Computed properties of In2ScAlO6 (C2/m)

This crystal was modelled from Lu2ScAlO6 (C2/m; itself made from LaAlO3 by substitution) by replacing Lu by In.

We optimised the atoms and lattice with plane-wave HSE06 in our DFT code, keeping the symmetry. We then ran G0W0@HSE06 (VASP) on the result.

Computing times, on virtual CPUs of a shared Intel Xeon server
Method | k-points | One run
HSE06 (our DFT code) | 5×5×5 | 9 min on 2 CPUs
r2SCAN (our DFT code) | 6×6×6 | 2 min on 2 CPUs
SCAN (VASP) | 6×6×6 | not given
CAM-B3LYP (our DFT code) | 3×3×3 | 2.9 min on 2 CPUs
G0W0@HSE06 (VASP) | 3×3×3 | not given
evGW@r2SCAN (VASP) | 3×3×3 | not given
HSE06+BSE (VASP) | 5×5×5 | not given
One run is the wall time to compute the 10-atom cell from scratch, at fixed geometry with those k-points, plus any analysis of its bands, orbitals and charges, which differs between methods. Semilocal runs correct the energies, forces and stresses of HSE06 (our DFT code) and CAM-B3LYP (our DFT code) for a coarse k-mesh, and a single run's time leaves them out. The time of a method with +BSE in its name includes its semilocal bands and screening, but not the run whose gap it borrows.

The G0W0@HSE06 gap is rough, as its basis and k-mesh aren't fully converged.

The crystal is monoclinic (C2/m). Its primitive cell in JSON:
{"lattice_angstrom": [[-2.727, -2.4787, 3.9131], [2.727, -2.4787, 3.9131], [0.0, 5.1629, -0.022]], "species": ["O", "O", "O", "O", "O", "O", "Al", "Sc", "In", "In"], "fractional": [[0.3172, 0.8364, 0.3419], [0.8364, 0.3172, 0.3419], [0.6828, 0.1636, 0.6581], [0.1636, 0.6828, 0.6581], [0.7607, 0.7607, 0.1144], [0.2393, 0.2393, 0.8856], [0.0, 0.0, 0.5], [0.5, 0.5, 0.0], [0.7491, 0.7491, 0.7095], [0.2509, 0.2509, 0.2905]]}

At 0 K, PBEsol in our DFT code finds a vibration that is very soft or unstable.

Property | Method and value
Band gap (eV) | HSE06 gives 3.24, G0W0@HSE06 gives 3.67
Formation energy (eV/atom) | HSE06 gives −2.413
Volume per atom (Å³) | HSE06 gives 10.99
Harmonic-mean electron mass (m_e) | HSE06 gives 0.334

In HSE06 the gap is direct. evGW@r2SCAN tends to overestimate gaps. The self-consistent evGW@r2SCAN in the program VASP gives a band gap of 3.70 eV. CAM-B3LYP typically makes a semiconductor's gap 2.5 eV too wide. The hybrid CAM-B3LYP in our DFT code disagrees on the band gap, giving 6.39 eV. vdW-DF2 typically makes a semiconductor's gap 1.0 eV too narrow. VdW-DF2 in the program VASP disagrees on the band gap, giving 1.30 eV. Excitons were added by the Bethe-Salpeter equation (HSE06+BSE, in VASP), on r2SCAN bands moved rigidly to the gap of HSE06. The equation's k-mesh and limited bands can put its refractive index 5% off, or 10% near the absorption edge. HSE06's gap is often 1 to 3 eV too narrow in a wide-gap crystal, and about 1 eV in a thin film, which puts the excitons too low by as much, and an index up to 15% too high. In HSE06+BSE, the mean refractive index at 589 nm is 2.19.